Relaxed structures: NiAl

One point defect at a time was put into NiAl: Al vacancy; Ni-on-Al antisite; C interstitial. The perfect cell has 32 atoms. Its lattice was held, and the atoms relaxed.

A neutral Al vacancy in NiAl (R-3m), 32-atom cell, relaxed in PBE:
{"group": "R-3m", "cell": {"a": 10.925, "c": 11.708}, "sites": [["Al", "9e", 0, 0.5, 0], ["Al", "18f", 0, 0.2438, 0], ["Al", "18h", 0.084, 0.168, 0.6654], ["Ni", "3b", 0, 0, 0.5], ["Ni", "9d", 0, 0.5, 0.5], ["Ni", "18g", 0, 0.2507, 0.5], ["Ni", "18h", 0.0824, 0.1647, 0.1688]]}

A neutral Ni-on-Al antisite in NiAl (R-3m), 32-atom cell, relaxed in PBE:
{"group": "R-3m", "cell": {"a": 10.925, "c": 11.708}, "sites": [["Al", "9e", 0, 0.5, 0], ["Al", "18f", 0, 0.2412, 0], ["Al", "18h", 0.0848, 0.1697, 0.6646], ["Ni", "3a", 0, 0, 0], ["Ni", "3b", 0, 0, 0.5], ["Ni", "9d", 0, 0.5, 0.5], ["Ni", "18g", 0, 0.2526, 0.5], ["Ni", "18h", 0.0815, 0.1629, 0.1712]]}

A neutral C interstitial in NiAl (R-3m), 32-atom cell, relaxed in PBE:
{"group": "R3m", "cell": {"a": 10.925, "c": 11.708}, "sites": [["Al", "3a", 0, 0, 0.2529], ["Al", "9b", 0.0046, 0.5023, 0.2504], ["Al", "9b", 0.0865, 0.173, 0.9089], ["Al", "9b", 0.1674, 0.0837, 0.5811], ["Al", "18c", 0.0007, 0.2513, 0.2521], ["C", "3a", 0, 0, 0.0089], ["Ni", "3a", 0, 0, 0.7441], ["Ni", "9b", 0.0019, 0.5009, 0.7507], ["Ni", "9b", 0.0828, 0.1655, 0.4162], ["Ni", "9b", 0.1757, 0.0879, 0.0855], ["Ni", "18c", 0.0853, 0.4153, 0.4172]]}
